Relaxed structures: PbO

The amount of Ag in PbO was varied, by putting it in place of one Pb atom in cells of 32, 16 and 8 atoms. In each cell the atoms and the lattice relaxed.

PbO (P4/nmm), relaxed in vdW-DF3-opt2 (Quantum ESPRESSO):
{"group": "P4/nmm", "origin": 2, "cell": {"a": 4.022, "c": 5.024}, "sites": [["O", "2a", 0.25, 0.75, 0], ["Pb", "2c", 0.25, 0.25, 0.7636]]}

Ag substituting for Pb in PbO (P4/nmm), 6.25% Ag, spin-polarized, relaxed in r2SCAN+D3(BJ) (VASP):
{"group": "I4mm", "cell": {"a": 11.343, "c": 9.946}, "sites": [["Ag", "2a", 0, 0, 0.8381], ["O", "8c", 0.1248, 0.1248, 0.3681], ["O", "8c", 0.1296, 0.1296, 0.8804], ["O", "16e", 0.1237, 0.3748, 0.3714], ["Pb", "2a", 0, 0, 0.2491], ["Pb", "4b", 0, 0.5, 0.2524], ["Pb", "8c", 0.2488, 0.2488, 0.7528], ["Pb", "8d", 0, 0.2475, 0.4891], ["Pb", "8d", 0, 0.2569, 0.9938]]}

Ag substituting for Pb in PbO (P4/nmm), 6.25% Ag, spin-polarized, relaxed in rev-vdW-DF2 (VASP):
{"group": "I4mm", "cell": {"a": 11.454, "c": 9.969}, "sites": [["Ag", "2a", 0, 0, 0.8379], ["O", "8c", 0.1249, 0.1249, 0.3675], ["O", "8c", 0.1291, 0.1291, 0.8811], ["O", "16e", 0.1238, 0.3748, 0.3713], ["Pb", "2a", 0, 0, 0.2484], ["Pb", "4b", 0, 0.5, 0.2522], ["Pb", "8c", 0.2486, 0.2486, 0.7526], ["Pb", "8d", 0, 0.2474, 0.4891], ["Pb", "8d", 0, 0.2568, 0.9944]]}

Ag substituting for Pb in PbO (P4/nmm), 12.5% Ag, spin-polarized, relaxed in r2SCAN+D3(BJ) (VASP):
{"group": "I4mm", "cell": {"a": 8.057, "c": 9.742}, "sites": [["Ag", "2a", 0, 0, 0.9613], ["O", "8d", 0, 0.2462, 0.4886], ["O", "8d", 0, 0.2599, 0.0023], ["Pb", "2a", 0, 0, 0.3655], ["Pb", "4b", 0, 0.5, 0.3726], ["Pb", "8c", 0.242, 0.242, 0.616]]}

Ag substituting for Pb in PbO (P4/nmm), 12.5% Ag, spin-polarized, relaxed in rev-vdW-DF2 (VASP):
{"group": "I4mm", "cell": {"a": 8.136, "c": 9.755}, "sites": [["Ag", "2a", 0, 0, 0.9592], ["O", "8d", 0, 0.2468, 0.4893], ["O", "8d", 0, 0.2587, 0.0016], ["Pb", "2a", 0, 0, 0.3661], ["Pb", "4b", 0, 0.5, 0.3723], ["Pb", "8c", 0.2427, 0.2427, 0.6166]]}

Ag substituting for Pb in PbO (P4/nmm), 25% Ag, relaxed in r2SCAN+D3(BJ) (VASP):
{"group": "I4mm", "cell": {"a": 5.754, "c": 9.252}, "sites": [["Ag", "2a", 0, 0, 0.8061], ["O", "8c", 0.2442, 0.2442, 0.2601], ["Pb", "2a", 0, 0, 0.3886], ["Pb", "4b", 0, 0.5, 0.1324]]}

Ag substituting for Pb in PbO (P4/nmm), 25% Ag, relaxed in rev-vdW-DF2 (VASP):
{"group": "I4mm", "cell": {"a": 5.802, "c": 9.295}, "sites": [["Ag", "2a", 0, 0, 0.8067], ["O", "8c", 0.2451, 0.2451, 0.2602], ["Pb", "2a", 0, 0, 0.3887], ["Pb", "4b", 0, 0.5, 0.132]]}

Ag substituting for Pb in PbO (P4/nmm), 25% Ag, relaxed in vdW-DF3-opt2 (Quantum ESPRESSO):
{"group": "I4mm", "cell": {"a": 5.793, "c": 9.251}, "sites": [["Ag", "2a", 0, 0, 0.8079], ["O", "8c", 0.2446, 0.2446, 0.26], ["Pb", "2a", 0, 0, 0.3889], ["Pb", "4b", 0, 0.5, 0.1317]]}

Ag substituting for Pb in PbO (P4/nmm), 25% Ag, relaxed in LDA (ABINIT):
{"group": "I4mm", "cell": {"a": 5.685, "c": 9.068}, "sites": [["Ag", "2a", 0, 0, 0.8048], ["O", "8c", 0.2455, 0.2455, 0.2609], ["Pb", "2a", 0, 0, 0.3912], ["Pb", "4b", 0, 0.5, 0.1303]]}
